Relaxed structures from a DFT study of P on N's site in AlN (P63mc)

They can include metastable forms, forms that only their symmetry keeps from distorting, and reference structures, such as a clean host or a free molecule. Many lattices were held, and may come from another functional.

A supercell with the defect (36 Al, 35 N and 1 P atoms, charge +1, net moment 1 μB), relaxed in r2SCAN:
72
Lattice="9.3154 0 0 4.6577 8.0673 0 0 0 9.952" pbc="T T T"
Al 3.113 1.793 0.004
Al 6.201 1.793 0.002
Al 4.658 4.483 0.016
Al 7.759 4.491 0.002
Al 10.872 4.49 0.002
Al 6.214 7.165 0.004
Al 9.315 7.172 0.003
Al 12.415 7.164 0.002
P 9.317 1.788 1.845
N 3.155 1.789 1.902
N 6.156 1.789 1.9
N 4.656 4.48 1.907
N 7.736 4.525 1.9
N 10.892 4.526 1.899
N 6.236 7.124 1.901
N 12.391 7.123 1.899
N 9.314 7.169 1.909
Al 4.658 0.893 2.495
Al 3.109 3.586 2.49
Al 6.208 3.587 2.489
Al 4.659 6.271 2.49
Al 7.766 6.276 2.495
Al 10.866 6.276 2.494
Al 1.785 0.762 2.588
Al 7.531 0.761 2.58
Al 9.317 3.854 2.579
N 4.661 0.894 4.39
N 7.743 0.885 4.45
N 3.11 3.588 4.387
N 6.212 3.588 4.387
N 9.319 3.613 4.449
N 4.661 6.275 4.388
N 7.77 6.278 4.39
N 10.867 6.279 4.389
N 1.581 0.884 4.457
Al 3.134 1.811 4.998
Al 6.184 1.811 4.995
Al 9.317 1.792 4.982
Al 4.658 4.482 4.98
Al 7.734 4.496 4.995
Al 10.898 4.496 4.995
Al 6.21 7.138 4.998
Al 12.423 7.138 4.995
Al 9.316 7.171 4.989
N 3.123 1.803 6.877
N 6.187 1.803 6.874
N 9.312 1.792 6.942
N 4.655 4.48 6.881
N 7.739 4.492 6.874
N 10.886 4.492 6.874
N 6.207 7.146 6.878
N 12.419 7.145 6.874
N 9.313 7.169 6.882
Al 1.604 0.867 7.398
Al 7.708 0.865 7.396
Al 9.315 3.649 7.396
Al 4.657 0.893 7.479
Al 3.113 3.59 7.481
Al 6.202 3.59 7.48
Al 4.657 6.265 7.482
Al 7.766 6.277 7.479
Al 10.864 6.277 7.478
N 1.592 0.877 9.302
N 7.721 0.874 9.296
N 9.317 3.639 9.296
N 4.659 0.896 9.367
Al 9.31 1.797 9.422
N 3.105 3.587 9.378
N 6.215 3.587 9.377
N 4.66 6.28 9.378
N 7.767 6.28 9.366
N 10.867 6.279 9.365

A supercell with the defect (96 Al, 95 N and 1 P atoms, charge +1, net moment 1 μB), relaxed in r2SCAN:
192
Lattice="12.4205 0 0 6.2102 10.7565 0 0 0 14.928" pbc="T T T"
Al 3.124 1.792 0.002
Al 6.21 1.794 -0.001
Al 9.298 1.792 0.003
Al 4.659 4.483 0.008
Al 7.761 4.483 0.009
Al 10.859 4.498 0.003
Al 13.982 4.498 0.003
Al 6.21 7.169 0.009
Al 9.315 7.17 -0.001
Al 12.421 7.174 0.002
Al 15.526 7.171 -0.001
Al 7.773 9.844 0.002
Al 17.069 9.845 0.003
Al 10.871 9.859 0.002
Al 13.971 9.859 0.002
N 3.185 1.788 1.901
N 6.21 1.8 1.897
N 9.235 1.789 1.902
P 12.42 1.793 1.857
N 4.658 4.482 1.907
N 7.761 4.482 1.907
N 10.83 4.553 1.902
N 14.009 4.553 1.902
N 6.21 7.17 1.907
N 9.308 7.167 1.897
N 12.42 7.177 1.908
N 15.532 7.167 1.897
N 7.806 9.792 1.901
N 17.034 9.793 1.902
N 10.873 9.857 1.908
N 13.967 9.857 1.908
Al 4.707 0.892 2.501
Al 7.714 0.892 2.501
Al 3.108 3.588 2.499
Al 6.21 3.589 2.493
Al 9.312 3.588 2.499
Al 4.661 6.273 2.493
Al 7.76 6.273 2.493
Al 10.847 6.32 2.502
Al 13.994 6.319 2.501
Al 9.344 8.923 2.501
Al 15.497 8.924 2.501
Al 6.21 8.96 2.499
Al 12.421 8.964 2.499
Al 1.807 0.749 2.572
Al 10.613 0.75 2.574
Al 12.42 3.88 2.574
N 1.583 0.88 4.432
N 4.663 0.895 4.4
N 7.758 0.895 4.4
N 10.838 0.88 4.434
N 3.103 3.585 4.4
N 6.211 3.584 4.392
N 9.318 3.585 4.401
N 12.421 3.622 4.434
N 4.657 6.276 4.392
N 7.765 6.276 4.392
N 10.867 6.281 4.4
N 13.975 6.281 4.4
N 6.211 8.967 4.4
N 9.32 8.961 4.4
N 12.421 8.964 4.396
N 15.522 8.96 4.4
Al 3.127 1.802 5.014
Al 6.21 1.797 4.993
Al 9.293 1.802 5.015
Al 12.42 1.793 4.968
Al 4.662 4.484 4.982
Al 7.758 4.484 4.982
Al 10.848 4.497 5.015
Al 13.992 4.497 5.015
Al 6.21 7.166 4.982
Al 9.312 7.169 4.994
Al 12.421 7.175 4.992
Al 15.529 7.169 4.993
Al 7.765 9.836 5.014
Al 17.075 9.836 5.015
Al 10.872 9.858 4.992
Al 13.969 9.858 4.992
N 3.107 1.794 6.902
N 6.21 1.794 6.886
N 9.312 1.794 6.903
N 12.42 1.792 6.875
N 4.659 4.483 6.879
N 7.76 4.483 6.88
N 10.865 4.483 6.903
N 13.975 4.483 6.903
N 6.21 7.169 6.879
N 9.313 7.17 6.886
N 12.42 7.172 6.885
N 15.527 7.17 6.886
N 7.763 9.857 6.902
N 10.868 9.859 6.885
N 13.972 9.859 6.885
N 17.077 9.857 6.902
Al 1.55 0.898 7.48
Al 4.664 0.893 7.477
Al 7.757 0.893 7.477
Al 10.871 0.898 7.48
Al 3.114 3.59 7.479
Al 6.21 3.588 7.473
Al 9.307 3.591 7.479
Al 12.42 3.582 7.48
Al 4.659 6.274 7.473
Al 7.761 6.274 7.473
Al 10.868 6.282 7.477
Al 13.973 6.282 7.477
Al 6.21 8.954 7.479
Al 9.321 8.96 7.477
Al 12.421 8.964 7.475
Al 15.52 8.96 7.477
N 1.548 0.9 9.39
N 4.663 0.894 9.369
N 7.759 0.894 9.369
N 10.873 0.9 9.39
N 3.112 3.59 9.369
N 6.211 3.587 9.37
N 9.309 3.59 9.369
N 12.421 3.58 9.391
N 4.659 6.275 9.37
N 7.763 6.275 9.37
N 10.869 6.28 9.369
N 13.973 6.28 9.369
N 6.211 8.957 9.369
N 9.321 8.962 9.369
N 12.421 8.964 9.37
N 15.521 8.962 9.369
Al 3.119 1.798 9.943
Al 9.302 1.798 9.944
Al 10.856 4.491 9.944
Al 13.985 4.491 9.944
Al 7.765 9.846 9.943
Al 17.076 9.846 9.944
Al 6.21 1.795 9.958
Al 12.421 1.793 9.98
Al 4.662 4.485 9.962
Al 7.758 4.485 9.962
Al 6.21 7.166 9.962
Al 9.314 7.17 9.958
Al 12.421 7.174 9.958
Al 15.527 7.17 9.958
Al 10.871 9.859 9.958
Al 13.97 9.859 9.958
N 3.125 1.8 11.837
N 9.295 1.801 11.838
N 10.851 4.495 11.838
N 13.99 4.495 11.838
N 7.766 9.838 11.837
N 17.075 9.838 11.838
N 6.21 1.796 11.854
N 12.42 1.792 11.944
N 4.66 4.483 11.859
N 7.76 4.483 11.86
N 6.21 7.168 11.859
N 9.312 7.169 11.854
N 12.42 7.172 11.855
N 15.528 7.169 11.854
N 10.868 9.859 11.855
N 13.972 9.859 11.855
Al 1.614 0.861 12.376
Al 4.669 0.894 12.441
Al 7.752 0.894 12.441
Al 10.808 0.861 12.376
Al 3.112 3.589 12.442
Al 6.21 3.587 12.447
Al 9.309 3.589 12.442
Al 12.421 3.655 12.376
Al 4.659 6.274 12.447
Al 7.762 6.274 12.447
Al 10.864 6.285 12.441
Al 13.977 6.285 12.441
Al 6.21 8.956 12.442
Al 9.323 8.955 12.44
Al 12.421 8.964 12.445
Al 15.518 8.955 12.441
N 1.6 0.869 14.28
N 4.664 0.893 14.336
N 7.758 0.893 14.337
N 10.823 0.87 14.281
N 3.101 3.583 14.346
N 6.211 3.586 14.346
N 9.321 3.583 14.346
N 12.421 3.639 14.281
N 4.658 6.275 14.346
N 7.763 6.275 14.346
N 10.869 6.282 14.336
N 13.973 6.282 14.337
N 6.211 8.969 14.346
N 9.322 8.961 14.336
N 12.421 8.964 14.344
N 15.52 8.961 14.337
Al 12.422 1.792 14.394

A supercell with the defect (36 Al, 35 N and 1 P atoms, charge +1, net moment 1 μB), relaxed in HSE06 with r2SCAN's correction to the forces for the k-mesh:
72
Lattice="9.3133 0 0 4.6567 8.0656 0 0 0 9.9491" pbc="T T T"
Al 4.654 4.478 0.012
P 9.335 1.815 1.771
N 3.103 1.778 1.899
N 6.198 1.787 1.9
N 4.641 4.464 1.906
N 7.727 4.525 1.894
N 10.863 4.501 1.897
N 6.227 7.112 1.895
N 12.405 7.142 1.899
N 9.313 7.17 1.906
Al 4.652 0.889 2.489
Al 3.091 3.582 2.492
Al 6.204 3.596 2.49
Al 4.66 6.254 2.489
Al 7.763 6.273 2.487
Al 10.86 6.271 2.487
Al 1.752 0.717 2.632
Al 9.277 3.852 2.62
Al 7.532 0.743 2.654
N 4.664 0.899 4.377
N 3.105 3.586 4.383
N 6.21 3.589 4.384
N 4.66 6.271 4.384
N 7.769 6.281 4.382
N 10.869 6.282 4.379
N 1.587 0.874 4.475
N 7.738 0.881 4.477
N 9.313 3.63 4.469
Al 3.135 1.81 5.002
Al 6.179 1.816 5.009
Al 9.321 1.8 4.977
Al 4.654 4.478 4.982
Al 7.729 4.503 5.006
Al 10.895 4.501 5
Al 6.209 7.128 5.011
Al 12.424 7.129 5.013
Al 9.316 7.172 4.987
N 3.131 1.805 6.872
N 6.186 1.806 6.877
N 9.315 1.795 6.905
N 4.654 4.479 6.881
N 7.731 4.497 6.872
N 10.892 4.498 6.869
N 6.206 7.137 6.877
N 12.419 7.142 6.88
N 9.314 7.171 6.881
Al 1.6 0.87 7.383
Al 7.723 0.875 7.39
Al 9.314 3.645 7.38
Al 4.659 0.896 7.482
Al 3.111 3.59 7.478
Al 6.202 3.592 7.481
Al 4.659 6.262 7.484
Al 7.765 6.277 7.481
Al 10.866 6.277 7.482
N 9.317 3.653 9.249
N 1.605 0.87 9.256
N 7.728 0.878 9.272
N 4.664 0.901 9.376
N 3.102 3.585 9.377
N 6.215 3.588 9.378
N 4.66 6.276 9.38
N 7.768 6.281 9.368
N 10.871 6.282 9.373
Al 9.326 1.807 9.479
Al 3.096 1.784 9.929
Al 6.221 1.79 9.931
Al 7.771 4.486 9.935
Al 10.854 4.483 9.931
Al 6.214 7.176 9.937
Al 9.315 7.171 9.947
Al 12.421 7.18 9.935

A supercell with the defect (36 Al, 35 N and 1 P atoms, charge +1, net moment 1 μB), relaxed in HSE06 with r2SCAN's correction to the forces for the k-mesh:
72
Lattice="9.3133 0 0 4.6567 8.0656 0 0 0 9.9491" pbc="T T T"
Al 3.112 1.792 0.002
Al 6.202 1.792 0.002
Al 4.657 4.481 0.016
Al 7.758 4.488 0.002
Al 10.869 4.488 0.002
Al 6.213 7.163 0.002
Al 9.314 7.17 0.002
Al 12.414 7.163 0.002
P 9.311 1.79 1.847
N 3.154 1.789 1.9
N 6.154 1.789 1.9
N 4.654 4.479 1.907
N 7.734 4.524 1.9
N 10.888 4.524 1.9
N 6.233 7.123 1.9
N 12.388 7.123 1.9
N 9.311 7.167 1.909
Al 4.656 0.894 2.493
Al 3.107 3.586 2.489
Al 6.206 3.586 2.489
Al 4.656 6.27 2.489
Al 7.763 6.274 2.493
Al 10.863 6.274 2.493
Al 1.789 0.759 2.584
Al 7.524 0.759 2.584
Al 9.313 3.858 2.584
N 4.659 0.894 4.387
N 3.108 3.588 4.386
N 6.21 3.588 4.386
N 4.659 6.274 4.386
N 7.767 6.278 4.387
N 10.864 6.278 4.387
N 1.577 0.885 4.451
N 7.741 0.885 4.451
N 9.316 3.613 4.451
Al 3.132 1.811 4.995
Al 6.181 1.811 4.995
Al 9.314 1.793 4.982
Al 4.657 4.481 4.978
Al 7.732 4.496 4.995
Al 10.895 4.496 4.995
Al 6.207 7.137 4.995
Al 12.42 7.137 4.995
Al 9.314 7.17 4.987
N 3.123 1.803 6.873
N 6.185 1.803 6.873
N 9.311 1.79 6.945
N 4.654 4.479 6.879
N 7.737 4.491 6.873
N 10.884 4.491 6.873
N 6.206 7.143 6.873
N 12.416 7.143 6.873
N 9.311 7.167 6.88
Al 1.609 0.863 7.394
Al 7.704 0.863 7.394
Al 9.313 3.65 7.394
Al 4.656 0.892 7.477
Al 3.113 3.589 7.479
Al 6.2 3.589 7.479
Al 4.656 6.263 7.479
Al 7.764 6.275 7.477
Al 10.862 6.275 7.477
N 1.595 0.875 9.296
N 7.723 0.875 9.296
N 9.316 3.634 9.296
N 4.659 0.895 9.364
Al 9.314 1.793 9.402
N 3.104 3.585 9.375
N 6.214 3.585 9.375
N 4.659 6.278 9.375
N 7.766 6.277 9.364
N 10.866 6.277 9.364

A supercell with the defect (36 Al, 35 N and 1 P atoms, charge +1, net moment 1 μB), relaxed in PBEsol with r2SCAN's correction to the forces for the k-mesh:
72
Lattice="9.3391 0 0 4.6695 8.0879 0 0 0 9.9644" pbc="T T T"
Al 4.669 4.493 0.012
P 9.335 1.799 1.779
N 3.119 1.783 1.9
N 6.202 1.791 1.907
N 4.651 4.478 1.91
N 7.741 4.536 1.894
N 10.892 4.511 1.898
N 6.241 7.128 1.894
N 9.336 7.187 1.909
N 12.433 7.16 1.907
Al 4.664 0.888 2.495
Al 3.1 3.59 2.492
Al 6.217 3.602 2.493
Al 4.669 6.274 2.492
Al 7.782 6.289 2.49
Al 10.886 6.288 2.494
Al 1.756 0.723 2.617
Al 9.298 3.855 2.61
Al 7.557 0.757 2.666
N 4.674 0.899 4.388
N 3.113 3.596 4.387
N 6.224 3.596 4.392
N 4.669 6.288 4.392
N 7.79 6.297 4.388
N 10.896 6.298 4.388
N 1.587 0.879 4.472
N 7.75 0.88 4.505
N 9.337 3.634 4.47
Al 3.142 1.815 5.003
Al 6.192 1.82 5.023
Al 9.34 1.801 4.979
Al 4.666 4.491 4.989
Al 7.747 4.513 5.008
Al 10.924 4.511 5.003
Al 6.223 7.148 5.011
Al 12.454 7.147 5.025
Al 9.339 7.19 4.996
N 3.142 1.811 6.879
N 6.204 1.811 6.899
N 9.345 1.802 6.917
N 4.667 4.491 6.892
N 7.752 4.508 6.88
N 10.924 4.511 6.878
N 6.223 7.155 6.884
N 9.34 7.19 6.893
N 12.455 7.162 6.901
Al 1.61 0.871 7.388
Al 7.751 0.881 7.401
Al 9.341 3.658 7.386
Al 4.673 0.897 7.495
Al 3.121 3.6 7.488
Al 6.219 3.604 7.495
Al 4.673 6.28 7.497
Al 7.787 6.294 7.49
Al 10.896 6.294 7.495
N 1.623 0.87 9.265
N 7.762 0.889 9.303
N 9.347 3.671 9.261
N 4.683 0.904 9.391
N 3.113 3.596 9.391
N 6.233 3.6 9.395
N 4.675 6.295 9.396
N 7.792 6.299 9.382
N 10.905 6.303 9.391
Al 9.377 1.823 9.492
Al 3.111 1.79 9.944
Al 7.794 4.499 9.949
Al 10.888 4.498 9.945
Al 6.241 1.799 9.955
Al 6.234 7.197 9.95
Al 9.342 7.192 9.962
Al 12.46 7.202 9.958

A supercell with the defect (36 Al, 35 N and 1 P atoms, charge +1, net moment 1 μB), relaxed in PBEsol with r2SCAN's correction to the forces for the k-mesh:
72
Lattice="9.3391 0 0 4.6695 8.0879 0 0 0 9.9644" pbc="T T T"
Al 3.121 1.797 0.002
Al 6.219 1.797 0.002
Al 4.67 4.494 0.017
Al 7.78 4.5 0.002
Al 10.899 4.5 0.002
Al 6.231 7.184 0.002
Al 9.339 7.19 0.002
Al 12.448 7.184 0.002
P 9.336 1.795 1.838
N 3.162 1.795 1.903
N 6.171 1.795 1.903
N 4.667 4.491 1.911
N 7.754 4.536 1.903
N 10.919 4.536 1.903
N 6.249 7.142 1.903
N 12.423 7.142 1.903
N 9.336 7.187 1.912
Al 4.669 0.895 2.496
Al 3.114 3.595 2.491
Al 6.224 3.595 2.491
Al 4.669 6.288 2.491
Al 7.785 6.292 2.496
Al 10.892 6.292 2.496
Al 1.789 0.764 2.588
Al 7.55 0.764 2.588
Al 9.339 3.863 2.588
N 4.672 0.896 4.395
N 3.117 3.598 4.393
N 6.227 3.598 4.393
N 4.672 6.291 4.393
N 7.79 6.295 4.395
N 10.894 6.295 4.395
N 1.584 0.887 4.463
N 7.761 0.887 4.463
N 9.342 3.626 4.463
Al 3.142 1.817 5.002
Al 6.197 1.817 5.002
Al 9.339 1.798 4.98
Al 4.67 4.494 4.985
Al 7.752 4.509 5.002
Al 10.927 4.509 5.002
Al 6.224 7.155 5.002
Al 9.339 7.19 4.995
Al 12.454 7.155 5.002
N 3.132 1.808 6.886
N 6.202 1.808 6.886
N 9.336 1.795 6.943
N 4.667 4.491 6.891
N 7.757 4.503 6.886
N 10.915 4.503 6.886
N 6.222 7.161 6.886
N 9.336 7.187 6.892
N 12.45 7.161 6.886
Al 1.607 0.869 7.4
Al 7.731 0.869 7.4
Al 9.339 3.654 7.4
Al 4.669 0.894 7.489
Al 3.121 3.599 7.491
Al 6.217 3.599 7.491
Al 4.669 6.28 7.491
Al 7.786 6.293 7.489
Al 10.891 6.293 7.489
N 1.603 0.876 9.307
N 7.742 0.876 9.307
N 9.342 3.647 9.307
N 4.672 0.898 9.38
Al 9.339 1.798 9.448
N 3.113 3.596 9.392
N 6.231 3.596 9.392
N 4.672 6.296 9.392
N 7.788 6.295 9.38
N 10.896 6.295 9.38
